Relaxed structures: Na2CaPbCl6

In Na2CaPbCl6, one Cl atom in 18 (site 2 of 2) was replaced by S, Se or Br. All runs used one cell of 30 atoms, in which the atoms and the lattice relaxed.

Na2CaPbCl6 (R3), relaxed in HSE06:
{"group": "R3", "cell": {"a": 7.123, "c": 19.13}, "sites": [["Ca", "3a", 0, 0, 0.3033], ["Cl", "9b", 0.0102, 0.6957, 0.9011], ["Cl", "9b", 0.0429, 0.3674, 0.0649], ["Na", "3a", 0, 0, 0.0005], ["Na", "3a", 0, 0, 0.5035], ["Pb", "3a", 0, 0, 0.8001]]}

Na2CaPbCl6 (R3), relaxed in PBEsol:
{"group": "R3", "cell": {"a": 7.056, "c": 18.819}, "sites": [["Ca", "3a", 0, 0, 0.3029], ["Cl", "9b", 0.0104, 0.6965, 0.9012], ["Cl", "9b", 0.0442, 0.3683, 0.065], ["Na", "3a", 0, 0, 0.0004], ["Na", "3a", 0, 0, 0.5037], ["Pb", "3a", 0, 0, 0.7996]]}

Na2CaPbCl6 (R3), relaxed in r2SCAN+rVV10:
{"group": "R3", "cell": {"a": 7.027, "c": 18.79}, "sites": [["Ca", "3a", 0, 0, 0.3029], ["Cl", "9b", 0.0037, 0.691, 0.9017], ["Cl", "9b", 0.0475, 0.3612, 0.0662], ["Na", "3a", 0, 0, 0.5026], ["Na", "3a", 0, 0, 0.9979], ["Pb", "3a", 0, 0, 0.7982]]}

S substituting for Cl (site 2 of 2) in Na2CaPbCl6 (R3), 1 in 18, spin-polarized, relaxed in HSE06:
30
Lattice="-7.1315 0.0114 -0.0185 -3.5559 -6.1884 -0.0186 0.0486 0.0295 19.1562" pbc="T T T"
Na -3.554 -6.176 0.023
Cl -4.572 -3.901 1.218
Cl -1.461 -2.009 1.227
Cl -4.658 -0.255 1.221
Pb -7.136 -4.113 2.541
Na -3.575 -2.053 3.25
Cl -9.354 -4.182 4.431
Cl -5.973 -6 4.45
Cl -6.108 -2.164 4.454
Ca -0.014 0.002 5.818
Na -7.148 -4.134 6.35
Cl -8.634 -6.081 7.582
Cl -4.702 -4.392 7.588
Cl -8.129 -1.88 7.606
Pb -3.565 -2.122 8.949
Na -7.154 -0.076 9.564
S -2.327 -4.008 10.713
Cl -5.699 -2.109 10.906
Cl -2.496 -0.086 10.883
Ca -7.03 -4.099 12.21
Na -3.488 -1.905 12.809
Cl -8.05 -5.898 14.049
Cl -4.885 -4.018 13.969
Cl -8.155 -2.286 13.991
Pb -10.633 -6.139 15.323
Na -7.063 -4.065 16.037
Cl -5.915 -1.833 17.248
Cl -2.466 -4.204 17.254
Cl -2.152 -0.019 17.261
Ca -3.511 -2.024 18.58

S substituting for Cl (site 2 of 2) in Na2CaPbCl6 (R3), 1 in 18, spin-polarized, relaxed in PBEsol:
30
Lattice="-7.0616 -0.0391 0.0098 -3.5647 -6.1192 -0.0326 -0.0262 0.1171 18.7839" pbc="T T T"
Na -7.06 -0.044 0.016
Cl -4.508 -3.885 1.229
Cl -1.462 -1.973 1.231
Cl -4.625 -0.302 1.246
Pb -7.062 -4.123 2.478
Na -3.534 -2.067 3.227
Cl -5.931 -5.969 4.393
Cl -9.224 -4.215 4.409
Cl -6.044 -2.22 4.402
Ca -7.036 -0.064 5.686
Na -7.089 -4.133 6.297
Cl -4.564 -4.258 7.378
Cl -8.122 -1.838 7.481
Cl -4.932 -0.115 7.491
Pb -3.489 -2.135 8.928
Na -3.617 -6.035 9.362
Cl -5.766 -1.98 10.608
Cl -2.558 -0.006 10.591
S -2.566 -3.833 10.704
Ca -7.11 -3.952 11.876
Na -3.573 -1.899 12.554
Cl -8.161 -5.753 13.653
Cl -5.05 -3.917 13.705
Cl -8.154 -2.17 13.722
Pb -3.596 -5.982 14.998
Na -7.123 -3.963 15.681
Cl -2.533 -4.071 16.916
Cl -5.942 -1.776 16.935
Cl -2.22 0.052 16.93
Ca -3.559 -1.93 18.223

S substituting for Cl (site 2 of 2) in Na2CaPbCl6 (R3), 1 in 18, spin-polarized, relaxed in r2SCAN:
30
Lattice="-7.0787 0.0097 -0.0288 -3.531 -6.1494 -0.0274 0.0764 0.041 19.0003" pbc="T T T"
Na -10.595 -6.131 -0.052
Cl -4.499 -3.902 1.214
Cl -1.435 -1.965 1.229
Cl -4.646 -0.275 1.22
Pb -7.076 -4.096 2.489
Na -3.542 -2.048 3.206
Cl -5.941 -5.987 4.413
Cl -9.288 -4.145 4.392
Cl -6.037 -2.161 4.418
Ca -0.013 -0.007 5.772
Na -7.094 -4.106 6.256
Cl -8.559 -6.017 7.526
Cl -4.693 -4.377 7.525
Cl -8.043 -1.891 7.554
Pb -3.553 -2.1 8.863
Na -0.022 -0.055 9.492
S -2.356 -3.961 10.688
Cl -5.687 -2.036 10.813
Cl -2.467 -0.055 10.759
Ca -6.976 -4.057 12.094
Na -3.424 -1.895 12.636
Cl -4.814 -3.961 13.828
Cl -7.923 -5.885 13.931
Cl -8.099 -2.276 13.895
Pb -10.517 -6.092 15.157
Na -6.964 -4.031 15.872
Cl -2.384 -4.172 17.113
Cl -5.842 -1.828 17.1
Cl -2.102 0.017 17.131
Ca -3.443 -2.004 18.42

S substituting for Cl (site 2 of 2) in Na2CaPbCl6 (R3), 1 in 18, spin-polarized, relaxed in r2SCAN+rVV10:
30
Lattice="-7.0288 0.0068 -0.0292 -3.5087 -6.1095 -0.0284 0.0777 0.0434 18.7926" pbc="T T T"
Cl -4.441 -3.892 1.214
Cl -1.422 -1.924 1.227
Cl -4.638 -0.287 1.218
Pb -7.025 -4.072 2.44
Na -3.513 -2.035 3.167
Cl -5.909 -5.962 4.367
Cl -9.223 -4.104 4.35
Cl -5.974 -2.156 4.374
Ca -0.007 -0.008 5.707
Na -7.041 -4.081 6.167
Cl -8.492 -5.948 7.464
Cl -4.686 -4.365 7.456
Cl -7.956 -1.897 7.485
Pb -3.53 -2.087 8.744
Na -0.027 -0.058 9.394
S -2.36 -3.946 10.576
Cl -2.442 -0.059 10.636
Cl -5.649 -2.002 10.7
Ca -6.933 -4.029 11.949
Na -3.406 -1.883 12.479
Cl -4.785 -3.905 13.689
Cl -8.074 -2.273 13.749
Cl -7.846 -5.862 13.789
Pb -10.447 -6.055 14.967
Na -6.914 -4.003 15.689
Cl -2.352 -4.149 16.924
Cl -5.815 -1.828 16.917
Cl -2.09 0.04 16.949
Ca -3.417 -1.989 18.21
Na -10.444 -6.049 18.72

Se substituting for Cl (site 2 of 2) in Na2CaPbCl6 (R3), 1 in 18, spin-polarized, relaxed in HSE06:
30
Lattice="-7.1576 0.0108 -0.0493 -3.5694 -6.1946 -0.0356 0.1325 0.0338 19.2088" pbc="T T T"
Na -10.709 -6.161 -0.026
Cl -4.581 -3.89 1.198
Cl -1.461 -2.003 1.22
Cl -4.661 -0.246 1.2
Pb -7.158 -4.106 2.508
Na -3.59 -2.049 3.238
Cl -5.999 -5.995 4.415
Cl -9.389 -4.184 4.378
Cl -6.137 -2.159 4.419
Ca -3.596 -6.182 5.771
Na -7.185 -4.147 6.317
Cl -8.697 -6.093 7.527
Cl -8.191 -1.888 7.536
Cl -4.736 -4.392 7.565
Pb -3.599 -2.131 8.938
Na -0.058 -0.18 9.555
Se -2.308 -4.077 10.744
Cl -5.69 -2.102 10.924
Cl -2.487 -0.08 10.893
Ca -6.929 -4.103 12.273
Na -3.391 -1.881 12.846
Cl -4.776 -4.009 13.996
Cl -8.075 -2.276 14.029
Cl -7.946 -5.9 14.111
Pb -10.556 -6.137 15.341
Na -6.982 -4.056 16.086
Cl -2.373 -4.197 17.305
Cl -5.827 -1.819 17.279
Cl -2.043 -0.004 17.314
Ca -3.421 -2.01 18.621

Se substituting for Cl (site 2 of 2) in Na2CaPbCl6 (R3), 1 in 18, spin-polarized, relaxed in PBEsol:
30
Lattice="-7.0868 0.001 -0.0506 -3.5425 -6.1433 -0.0383 0.1374 0.0408 18.8403" pbc="T T T"
Na -10.604 -6.121 -0.041
Cl -4.523 -3.854 1.177
Cl -1.447 -1.986 1.199
Cl -4.603 -0.254 1.178
Pb -7.078 -4.081 2.445
Na -3.545 -2.035 3.185
Cl -5.933 -5.949 4.332
Cl -9.285 -4.167 4.302
Cl -6.07 -2.15 4.343
Ca -0.013 0.011 5.703
Na -7.114 -4.119 6.194
Cl -8.62 -6.026 7.436
Cl -4.695 -4.37 7.425
Cl -8.107 -1.877 7.395
Pb -3.568 -2.117 8.767
Na -0.077 -0.162 9.394
Se -2.344 -4.033 10.593
Cl -2.505 -0.074 10.638
Cl -5.648 -2.057 10.717
Ca -6.882 -4.067 11.999
Na -3.36 -1.873 12.574
Cl -4.732 -3.989 13.69
Cl -7.858 -5.848 13.83
Cl -7.993 -2.27 13.755
Pb -10.448 -6.096 15.013
Na -6.903 -4.021 15.767
Cl -5.76 -1.803 16.944
Cl -2.351 -4.162 16.96
Cl -2.006 -0.001 16.978
Ca -3.374 -1.99 18.247

Se substituting for Cl (site 2 of 2) in Na2CaPbCl6 (R3), 1 in 18, spin-polarized, relaxed in r2SCAN:
30
Lattice="-7.1069 0.006 -0.0525 -3.5482 -6.1619 -0.0402 0.1415 0.0432 19.0387" pbc="T T T"
Na -10.628 -6.134 -0.071
Cl -4.513 -3.891 1.196
Cl -1.438 -1.96 1.222
Cl -4.651 -0.263 1.201
Pb -7.1 -4.092 2.461
Na -3.556 -2.043 3.195
Cl -9.325 -4.154 4.344
Cl -5.966 -5.988 4.378
Cl -6.065 -2.161 4.389
Ca -0.02 0.006 5.758
Na -7.133 -4.13 6.225
Cl -8.633 -6.023 7.489
Cl -4.735 -4.392 7.507
Cl -8.106 -1.906 7.478
Pb -3.58 -2.122 8.841
Na -0.067 -0.167 9.465
Se -2.33 -4.059 10.686
Cl -5.669 -2.05 10.832
Cl -2.471 -0.062 10.771
Ca -6.891 -4.071 12.152
Na -3.368 -1.868 12.684
Cl -4.739 -3.949 13.872
Cl -8.049 -2.271 13.915
Cl -7.85 -5.887 13.994
Pb -10.473 -6.1 15.171
Na -6.914 -4.024 15.919
Cl -2.324 -4.169 17.148
Cl -5.783 -1.815 17.127
Cl -2.018 0.029 17.171
Ca -3.379 -1.992 18.449

Se substituting for Cl (site 2 of 2) in Na2CaPbCl6 (R3), 1 in 18, spin-polarized, relaxed in r2SCAN+rVV10:
30
Lattice="-7.0581 0.001 -0.0539 -3.5281 -6.1248 -0.0429 0.1458 0.0498 18.8154" pbc="T T T"
Na -10.558 -6.101 -0.093
Cl -4.455 -3.884 1.193
Cl -1.426 -1.92 1.218
Cl -4.644 -0.276 1.198
Pb -7.049 -4.071 2.405
Na -3.529 -2.032 3.156
Cl -5.936 -5.967 4.326
Cl -9.262 -4.117 4.296
Cl -6.003 -2.158 4.34
Ca -0.013 0.005 5.688
Na -7.081 -4.109 6.132
Cl -8.571 -5.952 7.425
Cl -4.729 -4.384 7.431
Cl -8.022 -1.917 7.4
Pb -3.556 -2.11 8.711
Na -0.071 -0.166 9.361
Se -2.333 -4.042 10.571
Cl -2.453 -0.06 10.628
Cl -5.63 -2.011 10.711
Ca -6.847 -4.042 11.997
Na -3.349 -1.856 12.509
Cl -4.708 -3.89 13.72
Cl -7.768 -5.867 13.839
Cl -8.026 -2.269 13.757
Pb -10.4 -6.065 14.961
Na -6.863 -3.994 15.724
Cl -5.528 -6.071 16.929
Cl -2.29 -4.145 16.942
Cl -5.755 -1.813 16.928
Ca -3.349 -1.974 18.22

Br substituting for Cl (site 2 of 2) in Na2CaPbCl6 (R3), 1 in 18, relaxed in HSE06:
30
Lattice="-7.1603 0.0061 -0.0307 -3.5749 -6.1733 -0.0202 0.0821 0.0148 19.1843" pbc="T T T"
Na -10.723 -6.157 -0.021
Cl -4.585 -3.89 1.218
Cl -1.47 -1.996 1.233
Cl -4.673 -0.251 1.218
Pb -7.158 -4.097 2.516
Na -3.583 -2.048 3.24
Cl -5.998 -5.977 4.444
Cl -9.373 -4.166 4.428
Cl -6.117 -2.162 4.443
Ca -3.589 -6.163 5.761
Na -7.165 -4.12 6.354
Cl -8.653 -6.138 7.539
Cl -8.201 -1.845 7.543
Cl -4.687 -4.369 7.587
Pb -3.599 -2.055 8.918
Na -0.036 -0.11 9.573
Br -2.377 -4.005 10.877
Cl -5.749 -2.097 10.882
Cl -2.496 -0.117 10.877
Ca -6.997 -4.111 12.247
Na -3.479 -2 12.828
Cl -8.144 -2.292 14.017
Cl -8.034 -5.934 14.061
Cl -4.928 -4.019 14.062
Pb -10.627 -6.148 15.327
Na -7.055 -4.083 16.062
Cl -2.429 -4.207 17.289
Cl -5.898 -1.843 17.278
Cl -2.104 -0.039 17.292
Ca -3.485 -2.03 18.597

Br substituting for Cl (site 2 of 2) in Na2CaPbCl6 (R3), 1 in 18, relaxed in PBEsol:
30
Lattice="-7.0909 0.0052 -0.0304 -3.5409 -6.1142 -0.0209 0.082 0.0177 18.8754" pbc="T T T"
Na -10.62 -6.099 -0.025
Cl -4.533 -3.848 1.201
Cl -1.464 -1.974 1.215
Cl -4.626 -0.257 1.201
Pb -7.088 -4.058 2.462
Na -3.548 -2.027 3.193
Cl -5.94 -5.913 4.37
Cl -9.276 -4.126 4.357
Cl -6.062 -2.144 4.373
Ca -3.555 -6.101 5.657
Na -7.094 -4.081 6.247
Cl -8.576 -6.079 7.417
Cl -1.032 -1.828 7.445
Cl -4.637 -4.335 7.468
Pb -3.563 -2.032 8.766
Na -0.035 -0.109 9.421
Br -2.349 -3.965 10.704
Cl -5.685 -2.069 10.72
Cl -2.478 -0.114 10.697
Ca -6.927 -4.069 12.045
Na -3.449 -1.979 12.617
Cl -7.949 -5.87 13.841
Cl -4.887 -3.974 13.844
Cl -8.068 -2.278 13.794
Pb -10.524 -6.089 15.067
Na -6.988 -4.042 15.811
Cl -2.411 -4.169 17.011
Cl -5.842 -1.819 17.003
Cl -2.078 -0.039 17.014
Ca -3.451 -2.008 18.289

Br substituting for Cl (site 2 of 2) in Na2CaPbCl6 (R3), 1 in 18, relaxed in r2SCAN:
30
Lattice="-7.1135 0.0051 -0.0301 -3.5523 -6.1341 -0.0229 0.0808 0.0243 19.0412" pbc="T T T"
Cl -4.524 -3.886 1.221
Cl -1.458 -1.945 1.236
Cl -4.676 -0.265 1.222
Pb -7.111 -4.071 2.474
Na -3.561 -2.034 3.202
Cl -5.974 -5.954 4.412
Cl -9.318 -4.119 4.399
Cl -6.058 -2.153 4.414
Ca -3.567 -6.122 5.71
Na -7.117 -4.093 6.272
Cl -8.591 -6.069 7.488
Cl -4.685 -4.354 7.539
Cl -8.124 -1.855 7.494
Pb -3.574 -2.039 8.838
Na -0.034 -0.104 9.486
Br -2.372 -3.998 10.807
Cl -5.717 -2.052 10.816
Cl -2.459 -0.11 10.799
Ca -6.952 -4.078 12.158
Na -3.462 -1.98 12.701
Cl -8.128 -2.285 13.926
Cl -7.95 -5.911 13.973
Cl -4.896 -3.946 13.976
Pb -10.559 -6.101 15.19
Na -7.011 -4.047 15.931
Cl -2.396 -4.175 17.164
Cl -5.875 -1.838 17.157
Cl -2.097 -0.009 17.17
Ca -3.463 -2.007 18.456
Na -10.574 -6.093 18.985

Br substituting for Cl (site 2 of 2) in Na2CaPbCl6 (R3), 1 in 18, relaxed in r2SCAN+rVV10:
30
Lattice="-7.0617 0.0042 -0.0294 -3.5272 -6.0911 -0.0256 0.0792 0.0338 18.8436" pbc="T T T"
Cl -4.466 -3.874 1.219
Cl -1.447 -1.9 1.234
Cl -4.669 -0.275 1.22
Pb -7.06 -4.042 2.425
Na -3.535 -2.02 3.164
Cl -5.946 -5.925 4.365
Cl -9.252 -4.072 4.354
Cl -5.997 -2.146 4.371
Ca -3.542 -6.08 5.638
Na -7.065 -4.066 6.187
Cl -8.527 -6.001 7.416
Cl -8.044 -1.86 7.424
Cl -4.675 -4.335 7.469
Pb -3.548 -2.024 8.73
Na -0.034 -0.1 9.379
Br -2.369 -3.984 10.704
Cl -5.678 -2.011 10.712
Cl -2.428 -0.107 10.686
Ca -6.901 -4.042 12.028
Na -3.439 -1.957 12.55
Cl -7.865 -5.879 13.844
Cl -4.86 -3.874 13.848
Cl -8.099 -2.273 13.792
Pb -10.483 -6.048 15.008
Na -6.963 -4.007 15.763
Cl -2.364 -4.141 16.985
Cl -5.85 -1.825 16.984
Cl -2.085 0.021 16.995
Ca -3.44 -1.982 18.256
Na -10.499 -6.04 18.768
